Computed properties of In5Al3Te8 (C2)

In5Al3Te8 was modelled from In5Ga3Te8 (C2; itself made from InTe by substitution) by replacing Ga by Al.

How was it computed?
Structure relaxed by r2SCAN in the program VASP. Also run on that structure: the hybrid r2SCAN0 (VASP). Relaxed separately: PBEsol (VASP).

Computing times, on virtual CPUs of a shared Intel Xeon server
Method | k-points | One run
r2SCAN (VASP) | 4×4×2 | not given
r2SCAN (GPAW) | 4×4×2 | 13 min on 8 CPUs
PBEsol (VASP) | 4×4×2 | not given
r2SCAN0 (VASP) | 2×2×1 | not given
One run is the wall time to compute the 16-atom cell from scratch, at fixed geometry with those k-points, plus any analysis of its bands, orbitals and charges, which differs between methods.

A machine-learned potential finds that this structure, once disturbed, distorts and gains at least 16 meV per atom. The r2SCAN0 k-mesh misses a band edge, which was reached by a step of 0.59 eV along the r2SCAN bands. Spin-orbit coupling is left out of the properties listed below, though the crystal holds Te.

Where are the atoms?
{"space_group": "C2 (No. 5)", "abc_angstrom": [12.074, 7.011, 12.116], "angles": [90, 90.1, 90], "sites": [["Al", "2a", 0, 0.6265, 0], ["Al", "4c", 0.249, 0.2574, 0.2432], ["In", "2a", 0, 0.051, 0], ["In", "4c", 0.2506, 0.7578, 0.2485], ["In", "2b", 0, 0.3918, 0.5], ["In", "2b", 0, 0.839, 0.5], ["Te", "4c", 0.2365, 0.0295, 0.4189], ["Te", "4c", 0.4217, 0.4873, 0.2606], ["Te", "4c", 0.0756, 0.4914, 0.2278], ["Te", "4c", 0.2693, 0.0223, 0.0733]]}

What does the calculation predict?
Method | Band gap (eV) | Formation energy (eV/atom) | Volume per atom (Å³)
r2SCAN | 0.19 | −0.374 | 32.05
r2SCAN0 | 1.16 | n/a | n/a
PBEsol | 0.00 | −0.252 | 29.64

What is known of its stability?
At 0 K, the machine-learned potential PET-OMat-S finds a vibration that is very soft or unstable.